VFe6Ge6 (P6/mmm)

The starting structure is that of TiFe6Ge6 (P6/mmm), with Ti replaced by V.

VASP relaxed the atoms and the lattice in PBE, with PBE PAW potentials (V_pv, Fe_pv, Ge_d), a 520 eV cutoff, Gaussian smearing of 0.1 eV and 6×6×2 k-points along the computed cell's own vectors. The spins are collinear and spin–orbit coupling is left out, so no moment has an orbital part. An atom's moment is the part within a sphere round it, so the atoms' moments needn't add up to the cell's. In a test, such moments on V to Ni lay typically 0.2 to 0.4 μB from measured ordered moments. In a test, a search of spin orders like the one below ended with antiparallel spins for three in four known antiferromagnets, and with parallel ones for seven in eight ferromagnets.

Computing times, on virtual CPUs of a shared server
Method | k-points | Work | Runs | Total CPU time
PBE (VASP) | 6×6×2 | 1 cell of 26 atoms, relaxed | 8 | 7.8 h
A total includes any relaxation, mostly from another method's geometry, and further runs for band edges, spin states, other properties or references, whose cells and meshes can differ.

The PBE formation energy is against the pure elements, each relaxed by the same method, and has no fitted corrections. In a test on known compounds, such values lay typically 0.05 eV per atom from measured enthalpies, and over 0.18 in one case of ten. It doesn't show whether the crystal is stable against other compounds.

Net spin moment of the 26-atom cell: PBE gives 0.00 μB
Formation energy: PBE gives −0.133 eV/atom
Volume: PBE gives 13.41 Å³ per atom

In PBE the state given has antiparallel spins that cancel, and no gap or one of under 0.1 eV. Its spins started with sizes of 2.5 μB on V and 3 μB on Fe. The cell was doubled to hold this order. The crystal was first relaxed from a start with parallel spins, and two other patterns of signs were then tried at that geometry. The lower lay 28 meV per atom of Fe or V below the first state, so it was relaxed in its turn and is the one given. The first had parallel spins, with a net moment of 26.14 μB for this cell. An order that wasn't tried may lie lower. The relaxation kept the symmetry of the atoms and their starting spins. Any distortions of under 0.02 Å were then averaged out.

The crystal is hexagonal (P6/mmm). Its 26-atom cell in fractional coordinates:
a, b, c = 5.012, 5.012, 16.026 Å; α, β, γ = 90°, 90°, 120°
V 0 0 0
V 0 0 0.5
Fe 0 0.5 0.1247
Fe 0.5 0 0.1247
Fe 0.5 0.5 0.1247
Fe 0 0.5 0.3753
Fe 0.5 0 0.3753
Fe 0.5 0.5 0.3753
Fe 0 0.5 0.6247
Fe 0.5 0 0.6247
Fe 0.5 0.5 0.6247
Fe 0 0.5 0.8753
Fe 0.5 0 0.8753
Fe 0.5 0.5 0.8753
Ge 0.6667 0.3333 0.25
Ge 0.3333 0.6667 0.25
Ge 0.6667 0.3333 0
Ge 0.3333 0.6667 0
Ge 0 0 0.3338
Ge 0 0 0.1662
Ge 0.6667 0.3333 0.75
Ge 0.3333 0.6667 0.75
Ge 0.6667 0.3333 0.5
Ge 0.3333 0.6667 0.5
Ge 0 0 0.8338
Ge 0 0 0.6662

Spin moments in μB, in the same order of atoms:
PBE: 1.69 −1.69 1.95 1.95 1.95 −1.95 −1.95 −1.95 −1.95 −1.95 −1.95 1.95 1.95 1.95 0.00 0.00 −0.09 −0.09 0.06 −0.06 0.00 0.00 0.09 0.09 −0.06 0.06